Tetragonal Ni3GeO5 from first principles

The starting structure is that of Cd3SiO5 (P4/nmm), with Cd replaced by Ni, and Si replaced by Ge.

VASP relaxed the atoms and the lattice in PBE+U, with PBE PAW potentials (O, Ni_pv, Ge_d), a 520 eV cutoff, Gaussian smearing of 0.05 eV, U = 6.2 eV on Ni d and 4×4×5 k-points along the computed cell's own vectors. r2SCAN was run once at that geometry, with no U, from the same starting spins. The spins are collinear and spin–orbit coupling is left out, so no moment has an orbital part. An atom's moment is the part within a sphere round it, so the atoms' moments needn't add up to the cell's. In a test, such moments on V to Ni lay typically 0.2 to 0.4 μB from measured ordered moments. In a test, a search of spin orders like the one below ended with antiparallel spins for three in four known antiferromagnets, and with parallel ones for seven in eight ferromagnets.

Computing times, on virtual CPUs of a shared Intel Xeon server
Method | k-points | Work | Runs | Total CPU time
PBE+U (VASP) | 4×4×5 | 1 cell of 18 atoms, relaxed | 6 | 2.6 h
r2SCAN (VASP) | 4×4×5 | 1 cell of 18 atoms, fixed geometry | 1 | 56 min
A total includes any relaxation, mostly from another method's geometry, and further runs for band edges, spin states, other properties or references, whose cells and meshes can differ.

A machine-learned potential finds that the relaxed structure, once disturbed, distorts and gains about 29 meV per atom or more. The PBE+U formation energy is against the pure elements, each relaxed by the same method but with no U on Ni. It includes the fitted corrections of Wang et al. (2021) that the Materials Project uses: −0.687 eV for each O and −2.541 eV for each Ni. In a test on known compounds, such values lay typically 0.05 eV per atom from measured enthalpies, and over 0.18 in one case of ten. It doesn't show whether the crystal is stable against other compounds.

The crystal is tetragonal (P4/nmm). Its 18-atom cell in POSCAR format:
Ni3GeO5
1.0
6.5902 0 0
0 6.5902 0
0 0 4.6368
O Ni Ge
10 6 2
Direct
0 0.5 0.3311
0.5 0 0.6689
0.293 0.5 0.7608
0.707 0.5 0.7608
0 0.207 0.7608
0 0.793 0.7608
0.5 0.293 0.2392
0.207 0 0.2392
0.5 0.707 0.2392
0.793 0 0.2392
0 0.5 0.899
0.5 0 0.101
0.25 0.25 0.5
0.25 0.75 0.5
0.75 0.25 0.5
0.75 0.75 0.5
0 0 0
0.5 0.5 0

Spin moments in μB, in the same order of atoms:
PBE+U: 0.05 −0.05 0.07 −0.01 0.03 0.03 −0.03 0.01 −0.03 −0.07 1.79 −1.79 1.78 1.78 −1.78 −1.78 0.00 0.00
r2SCAN: 0.10 −0.10 0.11 −0.02 0.04 0.04 −0.04 0.02 −0.04 −0.11 1.68 −1.68 1.64 1.64 −1.64 −1.64 0.00 0.00

Property | Method and value
Net spin moment of the 18-atom cell | PBE+U gives 0.00 μB, r2SCAN gives 0.00 μB
Formation energy | PBE+U gives −1.461 eV/atom
Volume | PBE+U gives 11.19 Å³ per atom

In PBE+U the state given has antiparallel spins that cancel, and a gap at the computed k-points. Its spins started with sizes of 3 μB on Ni. The crystal was first relaxed from a start with parallel spins, and two other patterns of signs were then tried at that geometry. The lower lay 7 meV per atom of Ni below the first state, so it was relaxed in its turn and is the one given. The first had parallel spins, with a net moment of 12.00 μB for this cell. So small a difference leaves the true order open. The relaxation kept the symmetry of the atoms and their starting spins. Any distortions of under 0.02 Å were then averaged out.